Relaxed structures: Ru4HgPb

In Ru4HgPb, every Ru atom was replaced by Mn, Fe or Os. Each began in the structure of Ru4HgPb, and the atoms and the lattice relaxed within its symmetry.

Fe4HgPb (P-6m2), held on the lattice of Ru4HgPb, spin-polarized, relaxed in PBEsol (VASP):
{"group": "P-6m2", "cell": {"a": 4.57, "c": 5.366}, "sites": [["Fe", "1a", 0, 0, 0], ["Fe", "1f", "2/3", "1/3", 0.5], ["Fe", "2h", "1/3", "2/3", 0.2577], ["Hg", "1b", 0, 0, 0.5], ["Pb", "1e", "2/3", "1/3", 0]]}
